Relaxed structures: ZrNiSi

One point defect at a time was put into ZrNiSi: Zr-on-Ni antisite; Ni interstitial. The perfect cell has 24 atoms. Its lattice was held, and the atoms relaxed.

ZrNiSi (Pnma), relaxed in r2SCAN+rVV10:
{"group": "Pnma", "cell": {"a": 6.451, "b": 3.791, "c": 7.235}, "sites": [["Ni", "4c", 0.1399, 0.75, 0.4384], ["Si", "4c", 0.2251, 0.25, 0.6115], ["Zr", "4c", 0.0151, 0.75, 0.8131]]}

A neutral Zr-on-Ni antisite in ZrNiSi (Pnma), 24-atom cell, relaxed in r2SCAN:
24
Lattice="-6.4666 -3.7982 0 6.4666 -3.7982 0 0 3.7982 7.2532" pbc="T T T"
Zr -2.3 -2.849 0.466
Ni 4.185 -2.849 0.488
Si 1.814 -2.849 0.753
Si -4.837 -2.849 0.918
Zr -0.112 -4.709 1.372
Zr -0.112 -0.988 1.372
Zr 3.094 -0.981 2.34
Zr -3.373 -0.918 2.34
Si 5.057 -2.849 2.811
Si -1.384 -2.849 2.952
Ni 0.966 -2.849 3.203
Ni 0.902 0.95 3.213
Ni -0.892 -4.766 4.066
Ni -0.892 -0.931 4.066
Si -5.027 -0.95 4.455
Si 1.439 -0.949 4.455
Zr 3.364 -2.849 4.882
Zr -3.195 -2.849 4.981
Zr 0.183 -2.849 5.878
Zr 0.066 0.95 5.876
Si -1.746 -1.067 6.289
Si 4.721 -0.833 6.289
Ni 2.273 -0.967 6.787
Ni -4.194 -0.932 6.787

A neutral Zr-on-Ni antisite in ZrNiSi (Pnma), 24-atom cell, relaxed in PBEsol:
24
Lattice="-6.4207 -3.7751 0 6.4207 -3.7751 0 0 3.7751 7.2208" pbc="T T T"
Zr -2.28 -2.831 0.472
Ni 4.158 -2.831 0.486
Si 1.799 -2.831 0.761
Si -4.807 -2.831 0.914
Zr -0.116 -4.679 1.359
Zr -0.116 -0.984 1.359
Zr 3.069 -0.968 2.333
Zr -3.352 -0.92 2.333
Si 5.018 -2.831 2.782
Si -1.369 -2.831 2.942
Ni 0.971 -2.831 3.181
Ni 0.902 0.944 3.196
Ni -0.891 -4.743 4.046
Ni -0.891 -0.919 4.046
Si -4.99 -0.944 4.445
Si 1.431 -0.943 4.445
Zr 3.347 -2.831 4.856
Zr -3.167 -2.831 4.953
Zr 0.181 -2.831 5.854
Zr 0.07 0.944 5.86
Si -1.738 -1.058 6.257
Si 4.683 -0.83 6.257
Ni 2.255 -0.963 6.757
Ni -4.166 -0.924 6.757

A neutral Zr-on-Ni antisite in ZrNiSi (Pnma), 24-atom cell, relaxed in r2SCAN+rVV10:
24
Lattice="-6.4515 -3.7913 0 6.4515 -3.7913 0 0 3.7913 7.2349" pbc="T T T"
Zr -2.293 -2.843 0.469
Ni 4.175 -2.844 0.487
Si 1.809 -2.844 0.752
Si -4.827 -2.843 0.913
Zr -0.112 -4.701 1.368
Zr -0.112 -0.986 1.368
Zr 3.088 -0.979 2.333
Zr -3.364 -0.917 2.333
Si 5.045 -2.844 2.802
Si -1.377 -2.844 2.949
Ni 0.969 -2.844 3.192
Ni 0.902 0.948 3.203
Ni -0.892 -4.759 4.056
Ni -0.892 -0.928 4.056
Si -5.016 -0.949 4.444
Si 1.435 -0.947 4.444
Zr 3.356 -2.844 4.871
Zr -3.188 -2.844 4.967
Zr 0.181 -2.844 5.862
Zr 0.065 0.948 5.862
Si -1.744 -1.065 6.274
Si 4.708 -0.831 6.274
Ni 2.267 -0.966 6.769
Ni -4.184 -0.93 6.769

A neutral Ni interstitial in ZrNiSi (Pnma), 24-atom cell, relaxed in r2SCAN:
25
Lattice="-6.4666 -3.7982 0 6.4666 -3.7982 0 0 3.7982 7.2532" pbc="T T T"
Ni -2.317 -2.884 0.517
Ni 4.15 -2.813 0.517
Si 1.751 -2.863 0.749
Si -4.715 -2.835 0.749
Zr -0.072 -4.748 1.267
Zr -0.092 -0.95 1.384
Zr -3.327 -0.95 2.231
Zr 3.086 -0.95 2.166
Si -1.484 -2.85 2.869
Si 4.983 -2.848 2.869
Ni 0.938 -2.804 3.123
Ni 0.938 0.905 3.123
Ni -0.588 -4.748 3.699
Ni -0.948 -0.95 4.103
Si -5.037 -0.95 4.341
Si 1.455 -0.95 4.436
Ni 3.919 -0.95 4.565
Zr -3.237 -2.629 5.093
Zr -3.237 0.73 5.093
Zr 0.021 -2.919 5.832
Zr 0.021 1.02 5.832
Si -1.747 -0.95 6.516
Ni 2.231 -0.95 6.732
Si 4.588 -0.95 6.679
Ni -4.242 -0.95 6.826

A neutral Ni interstitial in ZrNiSi (Pnma), 24-atom cell, relaxed in PBEsol:
25
Lattice="-6.4207 -3.7751 0 6.4207 -3.7751 0 0 3.7751 7.2208" pbc="T T T"
Ni -2.296 -2.871 0.514
Ni 4.125 -2.792 0.514
Si -4.682 -2.817 0.753
Si 1.738 -2.846 0.753
Zr -0.075 -4.719 1.257
Zr -0.094 -0.944 1.373
Zr -3.311 -0.944 2.228
Zr 3.059 -0.944 2.161
Si -1.477 -2.83 2.846
Si 4.944 -2.832 2.846
Ni 0.936 -2.788 3.108
Ni 0.936 0.901 3.108
Ni -0.586 -4.719 3.684
Ni -0.944 -0.944 4.085
Si -4.998 -0.944 4.334
Si 1.442 -0.944 4.423
Ni 3.882 -0.944 4.55
Zr -3.205 -2.605 5.063
Zr -3.205 0.718 5.063
Zr 0.026 -2.903 5.811
Zr 0.026 1.016 5.811
Si -1.728 -0.944 6.478
Ni 2.209 -0.944 6.698
Si 4.558 -0.944 6.65
Ni -4.218 -0.944 6.793

A neutral Ni interstitial in ZrNiSi (Pnma), 24-atom cell, relaxed in r2SCAN+rVV10:
25
Lattice="-6.4515 -3.7913 0 6.4515 -3.7913 0 0 3.7913 7.2349" pbc="T T T"
Ni -2.308 -2.88 0.518
Ni 4.144 -2.807 0.518
Si 1.749 -2.858 0.745
Si -4.703 -2.829 0.745
Zr -0.072 -4.739 1.263
Zr -0.089 -0.948 1.381
Zr -3.319 -0.948 2.225
Zr 3.079 -0.948 2.161
Si -1.48 -2.844 2.863
Si 4.971 -2.843 2.863
Ni 0.938 -2.8 3.114
Ni 0.938 0.904 3.114
Ni -0.588 -4.739 3.691
Ni -0.949 -0.948 4.094
Si -5.024 -0.948 4.33
Si 1.449 -0.948 4.424
Ni 3.909 -0.948 4.557
Zr -3.23 -2.624 5.08
Zr -3.23 0.728 5.08
Zr 0.019 -2.915 5.816
Zr 0.019 1.019 5.816
Si -1.744 -0.948 6.499
Ni 2.224 -0.948 6.71
Si 4.577 -0.948 6.666
Ni -4.235 -0.948 6.807
